Relaxed structures: AgAuS

Biaxial strain was applied to AgAuS in the (001) plane. Positive strain is tensile. The atoms and the rest of the lattice relaxed, so that the only stress is the imposed one.

AgAuS (Cmcm), -0.75% biaxial strain in the (001) plane, relaxed in PBEsol (VASP):
{"group": "Cmcm", "cell": {"a": 4.428, "b": 7.12, "c": 7.543}, "sites": [["Ag", "4a", 0, 0, 0], ["Au", "4c", 0, 0.4018, 0.75], ["S", "4c", 0, 0.2138, 0.25]]}

AgAuS (Cmcm), +0.75% biaxial strain in the (001) plane, relaxed in PBEsol (VASP):
{"group": "Cmcm", "cell": {"a": 4.495, "b": 7.228, "c": 7.377}, "sites": [["Ag", "4a", 0, 0, 0], ["Au", "4c", 0, 0.3925, 0.75], ["S", "4c", 0, 0.2156, 0.25]]}

AgAuS (Cmcm), +1.5% biaxial strain in the (001) plane, relaxed in PBEsol (VASP):
{"group": "Cmcm", "cell": {"a": 4.528, "b": 7.282, "c": 7.294}, "sites": [["Ag", "4a", 0, 0, 0], ["Au", "4c", 0, 0.3879, 0.75], ["S", "4c", 0, 0.2165, 0.25]]}

AgAuS (Cmcm), +1.5% biaxial strain in the (001) plane, other dimensions held, relaxed in PBEsol (VASP):
{"group": "Cmcm", "cell": {"a": 4.528, "b": 7.282, "c": 7.462}, "sites": [["Ag", "4a", 0, 0, 0], ["Au", "4c", 0, 0.3955, 0.75], ["S", "4c", 0, 0.2092, 0.25]]}
